Relaxed structures: Ba2BiTaO6

In Ba2BiTaO6, one Bi atom in 4 was replaced by Mg or As. All runs used one cell of 40 atoms, in which the atoms and the lattice relaxed.

Ba2BiTaO6 (C2/m), relaxed in r2SCAN+rVV10:
{"group": "C2/m", "cell": {"a": 10.426, "b": 6.021, "c": 6.095, "beta": 125.32}, "sites": [["Ba", "4i", 0.2489, 0, 0.7445], ["Bi", "2a", 0, 0, 0], ["O", "4i", 0.2291, 0.5, 0.7942], ["O", "8j", 0.0353, 0.2674, 0.3078], ["Ta", "2d", 0, 0.5, 0.5]]}

Mg substituting for Bi in Ba2BiTaO6 (C2/m), 1 in 4, relaxed in r2SCAN:
{"group": "C2/m", "cell": {"a": 12.044, "b": 11.979, "c": 10.346, "beta": 125.51}, "sites": [["Ba", "4i", 0.1186, 0, 0.7573], ["Ba", "4i", 0.1406, 0.5, 0.7621], ["Ba", "8j", 0.1216, 0.2415, 0.2413], ["Bi", "2b", 0, 0.5, 0], ["Bi", "4h", 0, 0.2525, 0.5], ["Mg", "2a", 0, 0, 0], ["O", "4i", 0.1069, 0.5, 0.2743], ["O", "4i", 0.1148, 0, 0.2566], ["O", "8j", 0.1101, 0.26, 0.7667], ["O", "8j", 0.1366, 0.1314, 0.0101], ["O", "8j", 0.1437, 0.1165, 0.5154], ["O", "8j", 0.1483, 0.382, 0.5327], ["O", "8j", 0.1533, 0.3661, 0.0352], ["Ta", "4e", 0.25, 0.25, 0], ["Ta", "4i", 0.2492, 0, 0.4952]]}

Mg substituting for Bi in Ba2BiTaO6 (C2/m), 1 in 4, relaxed in PBEsol:
{"group": "C2/m", "cell": {"a": 11.996, "b": 11.909, "c": 10.276, "beta": 125.48}, "sites": [["Ba", "4i", 0.1184, 0, 0.7567], ["Ba", "4i", 0.1428, 0.5, 0.7632], ["Ba", "8j", 0.1219, 0.2408, 0.2411], ["Bi", "2b", 0, 0.5, 0], ["Bi", "4h", 0, 0.2525, 0.5], ["Mg", "2a", 0, 0, 0], ["O", "4i", 0.1006, 0.5, 0.2739], ["O", "4i", 0.1109, 0, 0.2567], ["O", "8j", 0.1051, 0.2628, 0.7671], ["O", "8j", 0.1376, 0.1311, 0.0128], ["O", "8j", 0.1465, 0.1166, 0.5222], ["O", "8j", 0.1526, 0.3817, 0.5392], ["O", "8j", 0.158, 0.3664, 0.0438], ["Ta", "4e", 0.25, 0.25, 0], ["Ta", "4i", 0.2497, 0, 0.4962]]}

Mg substituting for Bi in Ba2BiTaO6 (C2/m), 1 in 4, relaxed in r2SCAN+rVV10:
{"group": "C2/m", "cell": {"a": 12.007, "b": 11.931, "c": 10.306, "beta": 125.51}, "sites": [["Ba", "4i", 0.1186, 0, 0.7567], ["Ba", "4i", 0.1405, 0.5, 0.7622], ["Ba", "8j", 0.1217, 0.242, 0.2415], ["Bi", "2b", 0, 0.5, 0], ["Bi", "4h", 0, 0.2521, 0.5], ["Mg", "2a", 0, 0, 0], ["O", "4i", 0.1057, 0.5, 0.2738], ["O", "4i", 0.1143, 0, 0.2564], ["O", "8j", 0.1092, 0.2606, 0.7665], ["O", "8j", 0.1364, 0.1312, 0.0104], ["O", "8j", 0.1442, 0.1166, 0.517], ["O", "8j", 0.1486, 0.3817, 0.5329], ["O", "8j", 0.1541, 0.3663, 0.0367], ["Ta", "4e", 0.25, 0.25, 0], ["Ta", "4i", 0.2493, 0, 0.4951]]}

As substituting for Bi in Ba2BiTaO6 (C2/m), 1 in 4, relaxed in r2SCAN:
40
Lattice="-3.6208 6.0648 4.9186 -3.5119 -6.0452 4.9721 10.5742 -0.0946 -0.0096" pbc="T T T"
O 1.961 -0.306 1.066
Ba 7.12 -0.133 1.099
O 4.364 1.14 1.27
O -1.157 1.577 1.582
O 4.441 -1.61 1.899
Ta -1.805 3.027 2.538
Ta 3.519 -0.064 2.572
O 8.253 -1.411 3.147
O 2.295 1.551 3.217
O 7.764 -4.17 3.433
Ba 5.307 3.03 3.598
O -0.187 -3.038 3.714
O 2.36 -1.216 3.741
Ba -0.049 0 3.696
O 7.713 1.796 3.799
Ba 5.261 -3.403 3.854
O -0.321 3.051 3.903
O 4.711 0.34 3.975
Bi 1.729 2.938 4.812
Bi 1.67 -3.019 4.95
Bi 6.977 -0.015 4.943
As -3.256 5.668 5.098
O 3.967 3.14 5.83
O -3.987 4.318 6.033
Ba -1.882 -3.095 6.071
O -1.7 0.053 6.06
O 0.938 1.089 6.207
Ba -1.704 2.91 6.234
O 3.678 -2.839 6.364
O 0.52 -1.713 6.366
Ba 3.491 -0.05 6.37
O -4.405 1.479 6.421
O -4.325 -1.665 6.462
Ta 5.235 2.992 7.302
Ta -0.097 -0.108 7.381
O -0.839 1.445 8.388
O -1.258 -1.335 8.509
O 1.341 -0.233 8.624
Ba -3.577 0.003 8.63
O -6.153 -1.305 8.659

As substituting for Bi in Ba2BiTaO6 (C2/m), 1 in 4, relaxed in PBEsol:
40
Lattice="-3.5767 5.9901 4.8651 -3.4893 -6.0019 4.9416 10.5037 -0.0755 0.0112" pbc="T T T"
O 1.941 -0.282 1.035
Ba 7.082 -0.102 1.107
O 4.409 1.059 1.207
O -1.11 1.49 1.61
O 4.371 -1.68 1.833
Ta 3.492 -0.069 2.531
Ta -1.777 2.974 2.512
O 8.172 -1.34 3.162
O 2.351 1.519 3.161
O 7.685 -4.113 3.479
Ba 5.269 3.002 3.606
O -0.209 -2.979 3.709
O 2.352 -1.218 3.704
Ba -0.017 -0.013 3.675
Ba 5.214 -3.336 3.837
O 7.63 1.809 3.779
O 4.739 0.269 3.92
O -0.338 3.03 3.89
Bi 1.719 2.929 4.847
Bi 1.694 -3.03 4.932
Bi 6.958 -0.04 4.899
As -3.268 5.638 5.012
O 3.906 3.116 5.811
O -1.626 0.063 6.009
O -3.989 4.266 5.963
Ba -1.85 -3.085 6.05
O 1.018 1.047 6.16
Ba -1.715 2.889 6.179
O 3.689 -2.848 6.26
Ba 3.499 -0.057 6.304
O -4.246 -1.705 6.386
O 0.525 -1.749 6.415
O -4.405 1.448 6.383
Ta -0.07 -0.116 7.346
Ta 5.205 2.96 7.278
O -0.789 1.494 8.306
O 4.373 -1.382 8.537
O -1.249 -1.261 8.511
O 1.366 -0.214 8.614
Ba -3.565 -0.029 8.556

As substituting for Bi in Ba2BiTaO6 (C2/m), 1 in 4, relaxed in r2SCAN+rVV10:
40
Lattice="-3.5968 6.0201 4.8868 -3.4964 -6.0184 4.956 10.525 -0.087 -0.0027" pbc="T T T"
O 1.939 -0.3 1.062
Ba 7.086 -0.107 1.104
O 4.361 1.117 1.241
O -1.127 1.543 1.585
O 4.413 -1.627 1.871
Ta -1.79 2.997 2.527
Ta 3.5 -0.064 2.553
O 8.199 -1.392 3.154
O 2.313 1.539 3.197
O 7.741 -4.159 3.45
Ba 5.274 3.008 3.588
O -0.18 -3.007 3.692
O 2.36 -1.214 3.731
Ba -0.039 -0.007 3.685
Ba 5.245 -3.359 3.843
O 7.674 1.777 3.78
O 4.714 0.32 3.946
O -0.322 3.044 3.884
Bi 1.725 2.927 4.822
Bi 1.682 -3.021 4.936
Bi 6.948 -0.038 4.911
As -3.258 5.643 5.054
O 3.926 3.102 5.816
O -1.684 0.04 6.041
O -3.995 4.298 5.992
Ba -1.871 -3.092 6.051
O 0.947 1.074 6.165
Ba -1.708 2.89 6.204
O 3.668 -2.855 6.319
Ba 3.478 -0.058 6.335
O -4.307 -1.671 6.422
O 0.523 -1.721 6.364
O -4.383 1.467 6.379
Ta 5.217 2.965 7.274
Ta -0.087 -0.115 7.355
O -0.82 1.453 8.349
O -1.238 -1.315 8.502
O -6.14 -1.322 8.608
O 1.36 -0.221 8.594
Ba -3.565 -0.008 8.586
